Relaxed structures: La2TiScO6

In La2TiScO6, every Sc atom was replaced by Fe, Ga, Ru or Bi. Each began in the structure of La2TiScO6, and the atoms and the lattice relaxed within its symmetry.

La2TiScO6 (P4/mmm), unstable to distortion according to a learned potential, relaxed in LDA (VASP):
{"group": "P4/mmm", "cell": {"a": 3.938, "c": 7.867}, "sites": [["La", "2g", 0, 0, 0.2507], ["O", "2e", 0, 0.5, 0.5], ["O", "2f", 0, 0.5, 0], ["O", "2h", 0.5, 0.5, 0.257], ["Sc", "1c", 0.5, 0.5, 0], ["Ti", "1d", 0.5, 0.5, 0.5]]}

La2TiFeO6 (P4/mmm), spin-polarized, unstable to distortion according to a learned potential, relaxed in LDA (VASP):
{"group": "P4/mmm", "cell": {"a": 3.835, "c": 7.537}, "sites": [["Fe", "1c", 0.5, 0.5, 0], ["La", "2g", 0, 0, 0.2325], ["O", "2e", 0, 0.5, 0.5], ["O", "2f", 0, 0.5, 0], ["O", "2h", 0.5, 0.5, 0.2474], ["Ti", "1d", 0.5, 0.5, 0.5]]}

La2TiGaO6 (P4/mmm), unstable to distortion according to a learned potential, relaxed in LDA (VASP):
{"group": "P4/mmm", "cell": {"a": 3.854, "c": 7.731}, "sites": [["Ga", "1c", 0.5, 0.5, 0], ["La", "2g", 0, 0, 0.2462], ["O", "2e", 0, 0.5, 0.5], ["O", "2f", 0, 0.5, 0], ["O", "2h", 0.5, 0.5, 0.2475], ["Ti", "1d", 0.5, 0.5, 0.5]]}

La2TiRuO6 (P4/mmm), unstable to distortion according to a learned potential, relaxed in LDA (VASP):
{"group": "P4/mmm", "cell": {"a": 3.916, "c": 7.659}, "sites": [["La", "2g", 0, 0, 0.2385], ["O", "2e", 0, 0.5, 0.5], ["O", "2f", 0, 0.5, 0], ["O", "2h", 0.5, 0.5, 0.2554], ["Ru", "1c", 0.5, 0.5, 0], ["Ti", "1d", 0.5, 0.5, 0.5]]}

La2TiBiO6 (P4/mmm), unstable to distortion according to a learned potential, relaxed in LDA (VASP):
{"group": "P4/mmm", "cell": {"a": 4.171, "c": 8.152}, "sites": [["Bi", "1c", 0.5, 0.5, 0], ["La", "2g", 0, 0, 0.285], ["O", "2e", 0, 0.5, 0.5], ["O", "2f", 0, 0.5, 0], ["O", "2h", 0.5, 0.5, 0.2738], ["Ti", "1d", 0.5, 0.5, 0.5]]}

La2TiFeO6 (P4/mmm), held on the lattice of La2TiScO6, spin-polarized, relaxed in LDA (VASP):
{"group": "P4/mmm", "cell": {"a": 3.938, "c": 7.867}, "sites": [["Fe", "1c", 0.5, 0.5, 0], ["La", "2g", 0, 0, 0.2304], ["O", "2e", 0, 0.5, 0.5], ["O", "2f", 0, 0.5, 0], ["O", "2h", 0.5, 0.5, 0.2509], ["Ti", "1d", 0.5, 0.5, 0.5]]}
